Crystal record: K2CaI2Br2 (Cm)

K2CaI2Br2 was modelled from K2CaBr4 (C2/m) by replacing 50% of the Br by I in an ordered pattern.

Method
r2SCAN: meta-GGA DFT (our DFT code), gave the structure
G0W0@r2SCAN: many-body GW (VASP), at the r2SCAN geometry

Computing times, on virtual CPUs of a shared AMD EPYC server
Method | k-points | One run
r2SCAN (our DFT code) | 6×6×6 | 2.4 min on 1 CPU
r2SCAN+D4 (our DFT code) | 6×6×6 | 2.1 min on 1 CPU
MN15-L (VASP) | 6×6×6 | not given
HSE06 (Quantum ESPRESSO) | 3×3×3 | not given
G0W0@r2SCAN (VASP) | 3×3×3 | not given
evGW@r2SCAN (VASP) | 2×2×2 | not given
One run is the wall time to compute the 7-atom cell from scratch, at fixed geometry with those k-points, plus any analysis of its bands, orbitals and charges, which differs between methods.

The G0W0@r2SCAN gap is rough, as its basis and k-mesh aren't fully converged. Spin-orbit coupling is left out of the properties listed below, though the crystal holds I. The formation energy's elemental references include the Br2 molecule and the I2 molecule.

Properties
Method | Band gap (eV) | Formation energy (eV/atom) | Volume per atom (Å³)
r2SCAN | 4.12 | −2.054 | 37.79
G0W0@r2SCAN | 5.96 | n/a | n/a

In r2SCAN the gap is nearly direct; the valence edge is mainly I p. evGW@r2SCAN tends to overestimate gaps. The self-consistent evGW@r2SCAN in the program VASP gives a band gap of 6.54 eV. The hybrid MN12-SX in the program VASP has no result, as it failed a test of convergence.

Stability
At 0 K, r2SCAN finds a vibration that is very soft or unstable. Its r2SCAN energy of mixing from K2CaBr4 and K2CaI4 in the C2/m structure is +6 meV/atom.

Structure
The crystal is monoclinic (Cm). Its primitive cell in JSON:
{"lattice_angstrom": [[0.0, -4.4675, 0.0], [-7.2816, 2.2338, 0.027], [-2.701, 2.2338, -8.1227]], "species": ["K", "K", "Ca", "I", "I", "Br", "Br"], "fractional": [[0.6607, 0.6518, 0.6697], [0.3637, 0.4121, 0.3153], [0.994, 0.9762, 0.0117], [0.9238, 0.207, 0.6406], [0.6607, 0.2522, 0.0691], [0.0514, 0.7508, 0.3521], [0.3457, 0.7499, 0.9416]]}